Relaxed structures: BaHfN2

Biaxial strain was applied to BaHfN2 in the (0001) plane. Positive strain is tensile. Indices refer to the conventional cell of the ordered crystal (R3m). The atoms and the rest of the lattice relaxed, so that the only stress is the imposed one.

BaHfN2 (R3m), -2.4% biaxial strain in the (0001) plane, relaxed in PBEsol (VASP):
{"group": "R3m", "cell": {"a": 3.548, "c": 20.561}, "sites": [["Ba", "3a", 0, 0, 0.9996], ["Hf", "3a", 0, 0, 0.4941], ["N", "3a", 0, 0, 0.3999], ["N", "3a", 0, 0, 0.8563]]}

BaHfN2 (R3m), -1.2% biaxial strain in the (0001) plane, relaxed in PBEsol (VASP):
{"group": "R3m", "cell": {"a": 3.592, "c": 20.436}, "sites": [["Ba", "3a", 0, 0, 0.9999], ["Hf", "3a", 0, 0, 0.5055], ["N", "3a", 0, 0, 0.1444], ["N", "3a", 0, 0, 0.6002]]}

BaHfN2 (R3m), +1.2% biaxial strain in the (0001) plane, relaxed in PBEsol (VASP):
{"group": "R3m", "cell": {"a": 3.679, "c": 20.18}, "sites": [["Ba", "3a", 0, 0, 0.0011], ["Hf", "3a", 0, 0, 0.495], ["N", "3a", 0, 0, 0.3995], ["N", "3a", 0, 0, 0.8545]]}

BaHfN2 (R3m), +2.4% biaxial strain in the (0001) plane, relaxed in PBEsol (VASP):
{"group": "R3m", "cell": {"a": 3.722, "c": 20.049}, "sites": [["Ba", "3a", 0, 0, 0.9984], ["Hf", "3a", 0, 0, 0.5048], ["N", "3a", 0, 0, 0.146], ["N", "3a", 0, 0, 0.6008]]}

BaHfN2 (R3m), +2.4% biaxial strain in the (0001) plane, other dimensions held, relaxed in PBEsol (VASP):
{"group": "R3m", "cell": {"a": 3.722, "c": 20.309}, "sites": [["Ba", "3a", 0, 0, 0.9977], ["Hf", "3a", 0, 0, 0.5053], ["N", "3a", 0, 0, 0.1466], ["N", "3a", 0, 0, 0.6004]]}
